Relaxed structures: Cs2K2Cd4AsP3

Hydrostatic pressure was applied to Cs2K2Cd4AsP3. The atoms and the lattice relaxed at each pressure.

Cs2K2Cd4AsP3 (Cm), relaxed in HSE06:
{"group": "Cm", "cell": {"a": 23.078, "b": 4.455, "c": 7.717, "beta": 109.53}, "sites": [["As", "2a", 0.1327, 0, 0.4669], ["Cd", "2a", 0.1349, 0.5, 0.2936], ["Cd", "2a", 0.135, 0, 0.8093], ["Cd", "2a", 0.3649, 0, 0.6984], ["Cd", "2a", 0.3655, 0.5, 0.1989], ["Cs", "2a", 0.4987, 0.5, 0.9975], ["Cs", "2a", 0.4997, 0, 0.5011], ["K", "2a", 0.2501, 0.5, 0.7503], ["K", "2a", 0.2516, 0, 0.2515], ["P", "2a", 0.1338, 0.5, 0.9657], ["P", "2a", 0.3663, 0.5, 0.5331], ["P", "2a", 0.3668, 0, 0.0336]]}

Cs2K2Cd4AsP3 (Cm), relaxed in CAM-B3LYP:
{"group": "Cm", "cell": {"a": 23.235, "b": 4.451, "c": 7.715, "beta": 109.39}, "sites": [["As", "2a", 0.3666, 0.5, 0.2007], ["Cd", "2a", 0.1352, 0, 0.4685], ["Cd", "2a", 0.1357, 0.5, 0.9691], ["Cd", "2a", 0.3644, 0.5, 0.5383], ["Cd", "2a", 0.3645, 0, 0.0237], ["Cs", "2a", 0.0003, 0.5, 0.5013], ["Cs", "2a", 0.0012, 0, 0.0004], ["K", "2a", 0.2485, 0.5, 0.7485], ["K", "2a", 0.25, 0, 0.2501], ["P", "2a", 0.1338, 0.5, 0.3006], ["P", "2a", 0.1342, 0, 0.801], ["P", "2a", 0.3657, 0, 0.6978]]}

Cs2K2Cd4AsP3 (Cm), at 0.5 GPa, relaxed in HSE06:
{"group": "Cm", "cell": {"a": 22.822, "b": 4.441, "c": 7.692, "beta": 109.7}, "sites": [["As", "2a", 0.1328, 0, 0.4671], ["Cd", "2a", 0.1351, 0.5, 0.2939], ["Cd", "2a", 0.1353, 0, 0.8095], ["Cd", "2a", 0.3646, 0, 0.6981], ["Cd", "2a", 0.3653, 0.5, 0.1987], ["Cs", "2a", 0.4987, 0.5, 0.9973], ["Cs", "2a", 0.4997, 0, 0.5013], ["K", "2a", 0.2501, 0.5, 0.7505], ["K", "2a", 0.2515, 0, 0.2513], ["P", "2a", 0.1341, 0.5, 0.9659], ["P", "2a", 0.3661, 0.5, 0.5329], ["P", "2a", 0.3666, 0, 0.0335]]}

Cs2K2Cd4AsP3 (Cm), at 0.5 GPa, relaxed in PBEsol:
{"group": "Cm", "cell": {"a": 22.358, "b": 4.398, "c": 7.613, "beta": 109.9}, "sites": [["As", "2a", 0.1322, 0, 0.4668], ["Cd", "2a", 0.1351, 0.5, 0.2938], ["Cd", "2a", 0.1353, 0, 0.8098], ["Cd", "2a", 0.3647, 0, 0.6981], ["Cd", "2a", 0.3654, 0.5, 0.1987], ["Cs", "2a", 0.4988, 0.5, 0.9973], ["Cs", "2a", 0.4996, 0, 0.5013], ["K", "2a", 0.2501, 0.5, 0.7505], ["K", "2a", 0.2515, 0, 0.2512], ["P", "2a", 0.1339, 0.5, 0.9657], ["P", "2a", 0.3664, 0.5, 0.5331], ["P", "2a", 0.3671, 0, 0.0338]]}

Cs2K2Cd4AsP3 (Cm), at 0.5 GPa, relaxed in r2SCAN:
{"group": "Cm", "cell": {"a": 22.628, "b": 4.438, "c": 7.683, "beta": 109.84}, "sites": [["As", "2a", 0.1335, 0, 0.468], ["Cd", "2a", 0.1358, 0.5, 0.2949], ["Cd", "2a", 0.1361, 0, 0.8104], ["Cd", "2a", 0.3638, 0, 0.6972], ["Cd", "2a", 0.3646, 0.5, 0.1978], ["Cs", "2a", 0.4988, 0.5, 0.997], ["Cs", "2a", 0.4996, 0, 0.5017], ["K", "2a", 0.2501, 0.5, 0.7506], ["K", "2a", 0.2514, 0, 0.251], ["P", "2a", 0.1351, 0.5, 0.9671], ["P", "2a", 0.3652, 0.5, 0.5318], ["P", "2a", 0.3659, 0, 0.0326]]}

Cs2K2Cd4AsP3 (Cm), at 0.5 GPa, relaxed in CAM-B3LYP:
{"group": "Cm", "cell": {"a": 22.993, "b": 4.437, "c": 7.692, "beta": 109.54}, "sites": [["As", "2a", 0.3665, 0.5, 0.2007], ["Cd", "2a", 0.1354, 0, 0.4687], ["Cd", "2a", 0.1359, 0.5, 0.9694], ["Cd", "2a", 0.3642, 0.5, 0.538], ["Cd", "2a", 0.3643, 0, 0.0236], ["Cs", "2a", 0.0004, 0.5, 0.5018], ["Cs", "2a", 0.0012, 0, 0], ["K", "2a", 0.2486, 0.5, 0.7484], ["K", "2a", 0.2499, 0, 0.2502], ["P", "2a", 0.134, 0.5, 0.3007], ["P", "2a", 0.1344, 0, 0.8011], ["P", "2a", 0.3653, 0, 0.6974]]}

Cs2K2Cd4AsP3 (Cm), at 1 GPa, relaxed in HSE06:
{"group": "Cm", "cell": {"a": 22.584, "b": 4.429, "c": 7.67, "beta": 109.85}, "sites": [["As", "2a", 0.133, 0, 0.4673], ["Cd", "2a", 0.1354, 0.5, 0.2942], ["Cd", "2a", 0.1356, 0, 0.8097], ["Cd", "2a", 0.3643, 0, 0.6978], ["Cd", "2a", 0.365, 0.5, 0.1984], ["Cs", "2a", 0.4987, 0.5, 0.9972], ["Cs", "2a", 0.4996, 0, 0.5014], ["K", "2a", 0.2501, 0.5, 0.7506], ["K", "2a", 0.2515, 0, 0.2512], ["P", "2a", 0.1344, 0.5, 0.9662], ["P", "2a", 0.3659, 0.5, 0.5327], ["P", "2a", 0.3665, 0, 0.0333]]}

Cs2K2Cd4AsP3 (Cm), at 1 GPa, relaxed in PBEsol:
{"group": "Cm", "cell": {"a": 22.128, "b": 4.386, "c": 7.593, "beta": 110.06}, "sites": [["As", "2a", 0.1323, 0, 0.4669], ["Cd", "2a", 0.1354, 0.5, 0.2941], ["Cd", "2a", 0.1356, 0, 0.8101], ["Cd", "2a", 0.3644, 0, 0.6978], ["Cd", "2a", 0.3652, 0.5, 0.1984], ["Cs", "2a", 0.4988, 0.5, 0.997], ["Cs", "2a", 0.4996, 0, 0.5016], ["K", "2a", 0.2502, 0.5, 0.7506], ["K", "2a", 0.2515, 0, 0.2511], ["P", "2a", 0.1343, 0.5, 0.966], ["P", "2a", 0.366, 0.5, 0.5327], ["P", "2a", 0.3669, 0, 0.0336]]}

Cs2K2Cd4AsP3 (Cm), at 1 GPa, relaxed in r2SCAN:
{"group": "Cm", "cell": {"a": 22.403, "b": 4.425, "c": 7.662, "beta": 109.99}, "sites": [["As", "2a", 0.1337, 0, 0.4682], ["Cd", "2a", 0.1361, 0.5, 0.2952], ["Cd", "2a", 0.1363, 0, 0.8106], ["Cd", "2a", 0.3635, 0, 0.6969], ["Cd", "2a", 0.3643, 0.5, 0.1976], ["Cs", "2a", 0.4989, 0.5, 0.9969], ["Cs", "2a", 0.4996, 0, 0.5017], ["K", "2a", 0.2502, 0.5, 0.7507], ["K", "2a", 0.2514, 0, 0.251], ["P", "2a", 0.1354, 0.5, 0.9673], ["P", "2a", 0.3649, 0.5, 0.5316], ["P", "2a", 0.3658, 0, 0.0324]]}

Cs2K2Cd4AsP3 (Cm), at 1 GPa, relaxed in CAM-B3LYP:
{"group": "Cm", "cell": {"a": 22.768, "b": 4.425, "c": 7.67, "beta": 109.68}, "sites": [["As", "2a", 0.1336, 0, 0.7994], ["Cd", "2a", 0.1359, 0.5, 0.9766], ["Cd", "2a", 0.136, 0, 0.4623], ["Cd", "2a", 0.3638, 0, 0.0304], ["Cd", "2a", 0.3644, 0.5, 0.5311], ["Cs", "2a", 0.4988, 0.5, 0.0001], ["Cs", "2a", 0.4996, 0, 0.4982], ["K", "2a", 0.2501, 0.5, 0.7498], ["K", "2a", 0.2514, 0, 0.2516], ["P", "2a", 0.1349, 0.5, 0.3028], ["P", "2a", 0.3653, 0.5, 0.1985], ["P", "2a", 0.366, 0, 0.6992]]}

Cs2K2Cd4AsP3 (Cm), at 2 GPa, relaxed in HSE06:
{"group": "Cm", "cell": {"a": 22.153, "b": 4.406, "c": 7.631, "beta": 110.15}, "sites": [["As", "2a", 0.1332, 0, 0.7989], ["Cd", "2a", 0.1359, 0.5, 0.9769], ["Cd", "2a", 0.1361, 0, 0.462], ["Cd", "2a", 0.3637, 0, 0.0302], ["Cd", "2a", 0.3646, 0.5, 0.5313], ["Cs", "2a", 0.4988, 0.5, 0.0007], ["Cs", "2a", 0.4995, 0, 0.4974], ["K", "2a", 0.2502, 0.5, 0.7495], ["K", "2a", 0.2514, 0, 0.252], ["P", "2a", 0.1348, 0.5, 0.303], ["P", "2a", 0.3655, 0.5, 0.1987], ["P", "2a", 0.3662, 0, 0.6994]]}

Cs2K2Cd4AsP3 (Cm), at 2 GPa, relaxed in PBEsol:
{"group": "Cm", "cell": {"a": 21.706, "b": 4.366, "c": 7.558, "beta": 110.37}, "sites": [["As", "2a", 0.1326, 0, 0.4672], ["Cd", "2a", 0.1359, 0.5, 0.2948], ["Cd", "2a", 0.1362, 0, 0.8106], ["Cd", "2a", 0.3637, 0, 0.6971], ["Cd", "2a", 0.3647, 0.5, 0.1979], ["Cs", "2a", 0.4989, 0.5, 0.9966], ["Cs", "2a", 0.4995, 0, 0.502], ["K", "2a", 0.2502, 0.5, 0.7508], ["K", "2a", 0.2514, 0, 0.251], ["P", "2a", 0.1348, 0.5, 0.9666], ["P", "2a", 0.3655, 0.5, 0.5322], ["P", "2a", 0.3666, 0, 0.0333]]}

Cs2K2Cd4AsP3 (Cm), at 2 GPa, relaxed in r2SCAN:
{"group": "Cm", "cell": {"a": 21.992, "b": 4.404, "c": 7.625, "beta": 110.28}, "sites": [["As", "2a", 0.1339, 0, 0.4684], ["Cd", "2a", 0.1366, 0.5, 0.2957], ["Cd", "2a", 0.1369, 0, 0.811], ["Cd", "2a", 0.363, 0, 0.6964], ["Cd", "2a", 0.3639, 0.5, 0.1971], ["Cs", "2a", 0.4989, 0.5, 0.9965], ["Cs", "2a", 0.4995, 0, 0.5021], ["K", "2a", 0.2502, 0.5, 0.7508], ["K", "2a", 0.2513, 0, 0.2508], ["P", "2a", 0.1359, 0.5, 0.9678], ["P", "2a", 0.3644, 0.5, 0.5311], ["P", "2a", 0.3655, 0, 0.0322]]}

Cs2K2Cd4AsP3 (Cm), at 2 GPa, relaxed in CAM-B3LYP:
{"group": "Cm", "cell": {"a": 22.352, "b": 4.403, "c": 7.631, "beta": 109.96}, "sites": [["As", "2a", 0.3659, 0.5, 0.2002], ["Cd", "2a", 0.1359, 0, 0.4692], ["Cd", "2a", 0.1366, 0.5, 0.9701], ["Cd", "2a", 0.3635, 0.5, 0.5372], ["Cd", "2a", 0.3637, 0, 0.0231], ["Cs", "2a", 0.0004, 0.5, 0.5021], ["Cs", "2a", 0.0011, 0, 0.9996], ["K", "2a", 0.2486, 0.5, 0.7483], ["K", "2a", 0.2498, 0, 0.2503], ["P", "2a", 0.1345, 0.5, 0.3013], ["P", "2a", 0.1349, 0, 0.8017], ["P", "2a", 0.365, 0, 0.697]]}
